Relaxed structures: AuCuGa2O4

In AuCuGa2O4 at 9 GPa, every Ga atom was replaced by Al or Sc. Each began in the structure of AuCuGa2O4, and the atoms and the lattice relaxed at 9 GPa within its symmetry.

AuCuGa2O4 (P-6m2), at 9 GPa, relaxed in LDA (SIESTA):
{"group": "P-6m2", "cell": {"a": 2.901, "c": 11.727}, "sites": [["Au", "1c", "1/3", "2/3", 0], ["Cu", "1f", "2/3", "1/3", 0.5], ["Ga", "2g", 0, 0, 0.2599], ["O", "2h", "1/3", "2/3", 0.1747], ["O", "2i", "2/3", "1/3", 0.346]]}

AuCuAl2O4 (P-6m2), at 9 GPa, relaxed in PBEsol (VASP):
{"group": "P-6m2", "cell": {"a": 2.825, "c": 11.635}, "sites": [["Al", "2g", 0, 0, 0.2602], ["Au", "1c", "1/3", "2/3", 0], ["Cu", "1f", "2/3", "1/3", 0.5], ["O", "2h", "1/3", "2/3", 0.1786], ["O", "2i", "2/3", "1/3", 0.3426]]}

AuCuAl2O4 (P-6m2), at 9 GPa, relaxed in r2SCAN (VASP):
{"group": "P-6m2", "cell": {"a": 2.823, "c": 11.67}, "sites": [["Al", "2g", 0, 0, 0.2604], ["Au", "1c", "1/3", "2/3", 0], ["Cu", "1f", "2/3", "1/3", 0.5], ["O", "2h", "1/3", "2/3", 0.1795], ["O", "2i", "2/3", "1/3", 0.3422]]}

AuCuAl2O4 (P-6m2), at 9 GPa, relaxed in LDA (SIESTA):
{"group": "P-6m2", "cell": {"a": 2.799, "c": 11.562}, "sites": [["Al", "2g", 0, 0, 0.2605], ["Au", "1c", "1/3", "2/3", 0], ["Cu", "1f", "2/3", "1/3", 0.5], ["O", "2h", "1/3", "2/3", 0.1788], ["O", "2i", "2/3", "1/3", 0.343]]}

AuCuSc2O4 (P-6m2), at 9 GPa, relaxed in PBEsol (VASP):
{"group": "P-6m2", "cell": {"a": 3.132, "c": 11.653}, "sites": [["Au", "1c", "1/3", "2/3", 0], ["Cu", "1f", "2/3", "1/3", 0.5], ["O", "2h", "1/3", "2/3", 0.1723], ["O", "2i", "2/3", "1/3", 0.3461], ["Sc", "2g", 0, 0, 0.2588]]}

AuCuSc2O4 (P-6m2), at 9 GPa, relaxed in r2SCAN (VASP):
{"group": "P-6m2", "cell": {"a": 3.153, "c": 11.723}, "sites": [["Au", "1c", "1/3", "2/3", 0], ["Cu", "1f", "2/3", "1/3", 0.5], ["O", "2h", "1/3", "2/3", 0.1726], ["O", "2i", "2/3", "1/3", 0.3462], ["Sc", "2g", 0, 0, 0.2589]]}

AuCuSc2O4 (P-6m2), at 9 GPa, relaxed in LDA (SIESTA):
{"group": "P-6m2", "cell": {"a": 3.093, "c": 11.624}, "sites": [["Au", "1c", "1/3", "2/3", 0], ["Cu", "1f", "2/3", "1/3", 0.5], ["O", "2h", "1/3", "2/3", 0.173], ["O", "2i", "2/3", "1/3", 0.3464], ["Sc", "2g", 0, 0, 0.2593]]}
